Tetragonal LiMn2Ge3 from first principles

The starting structure is that of LiGe (I41/amd), with the Li on one of its sites replaced by Mn.

VASP relaxed the atoms and the lattice in PBE, with PBE PAW potentials (Li_sv, Mn_pv, Ge_d), a 520 eV cutoff, Gaussian smearing of 0.1 eV and 7×7×7 k-points along the computed cell's own vectors. The spins are collinear and spin–orbit coupling is left out, so no moment has an orbital part. An atom's moment is the part within a sphere round it, so the atoms' moments needn't add up to the cell's. In a test, such moments on V to Ni lay typically 0.2 to 0.4 μB from measured ordered moments. In a test, a search of spin orders like the one below ended with antiparallel spins for three in four known antiferromagnets, and with parallel ones for seven in eight ferromagnets.

Computing times, on virtual CPUs of a shared Intel Xeon server
Method | k-points | Work | Runs | Total CPU time
PBE (VASP) | 7×7×7 | 1 cell of 12 atoms, relaxed | 11 | 4.9 h
A total includes any relaxation, mostly from another method's geometry, and further runs for band edges, spin states, other properties or references, whose cells and meshes can differ.

The PBE formation energy is against the pure elements, each relaxed by the same method, and has no fitted corrections. In a test on known compounds, such values lay typically 0.05 eV per atom from measured enthalpies, and over 0.18 in one case of ten. It doesn't show whether the crystal is stable against other compounds.

The crystal is tetragonal (I41/amd). Its 12-atom cell in POSCAR format:
LiMn2Ge3
1.0
0 -3.6258 0
-3.6258 0 0
1.8129 -1.8129 -12.8672
Li Mn Ge
2 4 6
Direct
0 0 0
0.75 0.75 0.5
0.579 0.921 0.842
0.829 0.171 0.342
0.171 0.829 0.658
0.921 0.579 0.158
0.25 0.25 0.5
0.5 0.5 0
0.4142 0.0858 0.1716
0.6642 0.3358 0.6716
0.3358 0.6642 0.3284
0.0858 0.4142 0.8284

Spin moments in μB, in the same order of atoms:
PBE: 0.00 0.00 2.67 2.67 −2.67 −2.67 0.00 0.00 0.06 0.06 −0.06 −0.06

Net spin moment of the 12-atom cell: PBE gives 0.00 μB
Formation energy: PBE gives −0.034 eV/atom
Volume: PBE gives 14.10 Å³ per atom

In PBE the state given has antiparallel spins that cancel, and no gap or one of under 0.1 eV. Its spins started with sizes of 4 μB on Mn. The crystal was first relaxed from a start with parallel spins, and two other patterns of signs were then tried at that geometry. The lower lay 45 meV per atom of Mn below the first state, so it was relaxed in its turn and is the one given. The first had parallel spins, with a net moment of 11.58 μB for this cell. An order that wasn't tried may lie lower. The relaxation kept the symmetry of the atoms and their starting spins. Any distortions of under 0.02 Å were then averaged out.